Relaxed structures: Sr2In2O5

The outermost plane of Sr on both faces of a (100) film of Sr2In2O5 was replaced by Ca, Ba or Pb. The film has 27 atoms in its cell. They relaxed, at the in-plane lattice that an earlier step gave it.

A (100) film of Sr2In2O5, about 14 Å thick (on the ordered crystal's own axes), relaxed in PBEsol:
27
Lattice="6.692 0 0 0 4.1032 0 0 0 25.5141" pbc="T T F"
O 1.734 0 6.579
Sr 4.288 0 6.645
O 5.748 2.052 6.796
In 1.144 2.052 6.987
O 3.226 2.052 7.88
In 5.232 2.052 8.995
Sr 2.235 0 9.129
O 0.686 2.052 9.163
O 4.728 0 9.346
O 4.939 2.052 11.288
O 2.31 0 11.586
Sr 0.792 2.052 11.564
In 4.439 0 11.681
O 6.455 0 12.757
In 1.779 0 13.833
O 3.908 0 13.928
Sr 5.426 2.052 13.95
O 1.279 2.052 14.226
O 1.49 0 16.168
Sr 3.983 0 16.385
O 5.532 2.052 16.351
In 0.986 2.052 16.519
O 2.992 2.052 17.634
In 5.075 2.052 18.527
O 0.47 2.052 18.718
Sr 1.931 0 18.87
O 4.484 0 18.935

A (100) film of Sr2In2O5, about 14 Å thick (on the ordered crystal's own axes), with Ca for the outermost Sr, relaxed in PBEsol:
27
Lattice="6.692 0 0 0 4.1032 0 0 0 25.3542" pbc="T T F"
O 1.809 0 6.535
Ca 4.24 0 6.74
O 5.733 2.052 6.734
In 1.151 2.052 6.889
O 3.249 2.052 7.788
In 5.245 2.052 8.903
Sr 2.214 0 9.059
O 0.7 2.052 9.088
O 4.715 0 9.235
O 4.942 2.052 11.198
O 2.309 0 11.514
Sr 0.793 2.052 11.489
In 4.437 0 11.594
O 6.455 0 12.677
In 1.781 0 13.76
O 3.909 0 13.841
Sr 5.425 2.052 13.866
O 1.276 2.052 14.156
O 1.504 0 16.119
Sr 4.004 0 16.295
O 5.519 2.052 16.266
In 0.974 2.052 16.451
O 2.969 2.052 17.567
In 5.068 2.052 18.465
Ca 1.978 0 18.614
O 0.485 2.052 18.62
O 4.409 0 18.82

A (100) film of Sr2In2O5, about 14 Å thick (on the ordered crystal's own axes), with Ba for the outermost Sr, relaxed in PBEsol:
27
Lattice="6.692 0 0 0 4.1032 0 0 0 25.3542" pbc="T T F"
Ba 4.293 0 6.318
O 1.656 0 6.472
O 5.766 2.052 6.724
In 1.142 2.052 6.935
O 3.214 2.052 7.78
In 5.225 2.052 8.916
Sr 2.264 0 9.043
O 0.687 2.052 9.086
O 4.737 0 9.291
O 4.937 2.052 11.21
O 2.312 0 11.499
Sr 0.791 2.052 11.482
In 4.442 0 11.606
O 6.455 0 12.677
In 1.776 0 13.749
O 3.907 0 13.855
Sr 5.427 2.052 13.872
O 1.281 2.052 14.144
O 1.481 0 16.063
Sr 3.954 0 16.312
O 5.531 2.052 16.268
In 0.993 2.052 16.438
O 3.004 2.052 17.574
In 5.076 2.052 18.419
O 0.452 2.052 18.63
O 4.562 0 18.882
Ba 1.925 0 19.037

A (100) film of Sr2In2O5, about 14 Å thick (on the ordered crystal's own axes), with Pb for the outermost Sr, relaxed in PBEsol:
27
Lattice="6.692 0 0 0 4.1032 0 0 0 25.3542" pbc="T T F"
Pb 4.201 0 6.43
O 1.71 0 6.546
O 5.755 2.052 6.766
In 1.137 2.052 6.909
O 3.243 2.052 7.721
In 5.251 2.052 8.893
Sr 2.247 0 9.05
O 0.72 2.052 9.097
O 4.712 0 9.248
O 4.941 2.052 11.19
O 2.31 0 11.511
Sr 0.793 2.052 11.487
In 4.439 0 11.598
O 6.455 0 12.677
In 1.779 0 13.756
O 3.908 0 13.844
Sr 5.425 2.052 13.867
O 1.277 2.052 14.165
O 1.506 0 16.106
Sr 3.971 0 16.304
O 5.498 2.052 16.258
In 0.968 2.052 16.461
O 2.975 2.052 17.633
In 5.081 2.052 18.446
O 0.463 2.052 18.588
O 4.508 0 18.809
Pb 2.017 0 18.925
